Relaxed structures: HgO

In HgO, every O atom was replaced by S or Se. Each began in the structure of HgO, and the atoms and the lattice relaxed within its symmetry.

HgO (I4/mmm), unstable to distortion according to a learned potential, relaxed in PBEsol (our DFT code) (doubtful):
{"group": "I4/mmm", "cell": {"a": 3.43, "c": 4.801}, "sites": [["Hg", "2a", 0, 0, 0], ["O", "2b", 0, 0, 0.5]]}

HgO (started in I4/mmm), unstable to distortion according to a learned potential, relaxed in PBEsol+D3(BJ) (Quantum ESPRESSO):
{"group": "Fm-3m", "cell": {"a": 4.807}, "sites": [["Hg", "4a", 0, 0, 0], ["O", "4b", 0, 0, 0.5]]}

HgO (I4/mmm), unstable to distortion according to a learned potential, relaxed in OFR2 (VASP):
{"group": "I4/mmm", "cell": {"a": 3.432, "c": 4.859}, "sites": [["Hg", "2a", 0, 0, 0], ["O", "2b", 0, 0, 0.5]]}

HgO (I4/mmm), unstable to distortion according to a learned potential, relaxed in r2SCAN (VASP):
{"group": "I4/mmm", "cell": {"a": 3.466, "c": 4.824}, "sites": [["Hg", "2a", 0, 0, 0], ["O", "2b", 0, 0, 0.5]]}

HgO (started in I4/mmm), unstable to distortion according to a learned potential, relaxed in LDA (CP2K):
{"group": "Fm-3m", "cell": {"a": 4.797}, "sites": [["Hg", "4a", 0, 0, 0], ["O", "4b", 0, 0, 0.5]]}

HgS (Fm-3m), unstable to distortion according to a learned potential, relaxed in PBEsol (our DFT code):
{"group": "Fm-3m", "cell": {"a": 5.451}, "sites": [["Hg", "4a", 0, 0, 0], ["S", "4b", 0, 0, 0.5]]}

HgS (Fm-3m), unstable to distortion according to a learned potential, relaxed in PBEsol+D3(BJ) (Quantum ESPRESSO):
{"group": "Fm-3m", "cell": {"a": 5.395}, "sites": [["Hg", "4a", 0, 0, 0], ["S", "4b", 0, 0, 0.5]]}

HgS (Fm-3m), unstable to distortion according to a learned potential, relaxed in OFR2 (VASP):
{"group": "Fm-3m", "cell": {"a": 5.49}, "sites": [["Hg", "4a", 0, 0, 0], ["S", "4b", 0, 0, 0.5]]}

HgS (Fm-3m), unstable to distortion according to a learned potential, relaxed in HSE12s (our DFT code):
{"group": "Fm-3m", "cell": {"a": 5.506}, "sites": [["Hg", "4a", 0, 0, 0], ["S", "4b", 0, 0, 0.5]]}

HgS (Fm-3m), unstable to distortion according to a learned potential, relaxed in HSE06 (our DFT code):
{"group": "Fm-3m", "cell": {"a": 5.51}, "sites": [["Hg", "4a", 0, 0, 0], ["S", "4b", 0, 0, 0.5]]}

HgSe (Fm-3m), unstable to distortion according to a learned potential, relaxed in PBEsol (our DFT code):
{"group": "Fm-3m", "cell": {"a": 5.67}, "sites": [["Hg", "4a", 0, 0, 0], ["Se", "4b", 0, 0, 0.5]]}

HgSe (Fm-3m), unstable to distortion according to a learned potential, relaxed in PBEsol+D3(BJ) (Quantum ESPRESSO):
{"group": "Fm-3m", "cell": {"a": 5.604}, "sites": [["Hg", "4a", 0, 0, 0], ["Se", "4b", 0, 0, 0.5]]}

HgSe (Fm-3m), unstable to distortion according to a learned potential, relaxed in OFR2 (VASP):
{"group": "Fm-3m", "cell": {"a": 5.694}, "sites": [["Hg", "4a", 0, 0, 0], ["Se", "4b", 0, 0, 0.5]]}

HgSe (Fm-3m), unstable to distortion according to a learned potential, relaxed in HSE12s (our DFT code):
{"group": "Fm-3m", "cell": {"a": 5.728}, "sites": [["Hg", "4a", 0, 0, 0], ["Se", "4b", 0, 0, 0.5]]}

HgSe (Fm-3m), unstable to distortion according to a learned potential, relaxed in HSE06 (our DFT code):
{"group": "Fm-3m", "cell": {"a": 5.731}, "sites": [["Hg", "4a", 0, 0, 0], ["Se", "4b", 0, 0, 0.5]]}
